Relaxed structures: Ag2GaVTe4

One point defect at a time was put into Ag2GaVTe4: V vacancy; Ag vacancy (site 2 of 2). The perfect cell has 32 atoms. Its lattice was held, and the atoms relaxed.

A neutral V vacancy in Ag2GaVTe4 (I-4), 32-atom cell, spin-polarized, relaxed in LDA (VASP):
{"group": "I-4", "cell": {"a": 8.698, "c": 24.24}, "sites": [["Ag", "4e", 0, 0, 0.2612], ["Ag", "4f", 0, 0.5, 0.5017], ["Ag", "8g", 0.2357, 0.2498, 0.6299], ["Ga", "8g", 0.2353, 0.7557, 0.6293], ["Te", "8g", 0.0016, 0.2377, 0.4386], ["Te", "8g", 0.0052, 0.7402, 0.1909], ["Te", "8g", 0.0079, 0.2353, 0.9368], ["Te", "8g", 0.0103, 0.715, 0.6959], ["V", "2a", 0, 0, 0], ["V", "2b", 0, 0, 0.5], ["V", "2c", 0, 0.5, 0.25]]}

A neutral Ag vacancy (site 2 of 2) in Ag2GaVTe4 (I-4), 32-atom cell, spin-polarized, relaxed in LDA (VASP):
{"group": "I-4", "cell": {"a": 8.698, "c": 24.24}, "sites": [["Ag", "2a", 0, 0, 0], ["Ag", "2b", 0, 0, 0.5], ["Ag", "2c", 0, 0.5, 0.25], ["Ag", "8g", 0.2391, 0.7495, 0.6281], ["Ga", "8g", 0.2446, 0.2516, 0.6276], ["Te", "8g", 0.004, 0.2368, 0.1891], ["Te", "8g", 0.0052, 0.7383, 0.9382], ["Te", "8g", 0.0058, 0.7415, 0.4365], ["Te", "8g", 0.0101, 0.2559, 0.6956], ["V", "4e", 0, 0, 0.2526], ["V", "4f", 0, 0.5, 0.0016]]}
